Relaxed structures: ScAlTa2O8

In ScAlTa2O8, every Al atom was replaced by Fe, Ga or Lu. Each began in the structure of ScAlTa2O8, and the atoms and the lattice relaxed within its symmetry.

ScFeTa2O8 (Imm2), held on the lattice of ScAlTa2O8, spin-polarized, relaxed in PBE (VASP):
{"group": "Imm2", "cell": {"a": 6.655, "b": 6.683, "c": 6.144}, "sites": [["Fe", "2a", 0, 0, 0.7535], ["O", "4c", 0.1994, 0.5, 0.7393], ["O", "4c", 0.201, 0.5, 0.2641], ["O", "4d", 0, 0.193, 0.0078], ["O", "4d", 0, 0.1973, 0.4955], ["Sc", "2b", 0, 0.5, 0.0001], ["Ta", "2a", 0, 0, 0.242], ["Ta", "2b", 0, 0.5, 0.491]]}
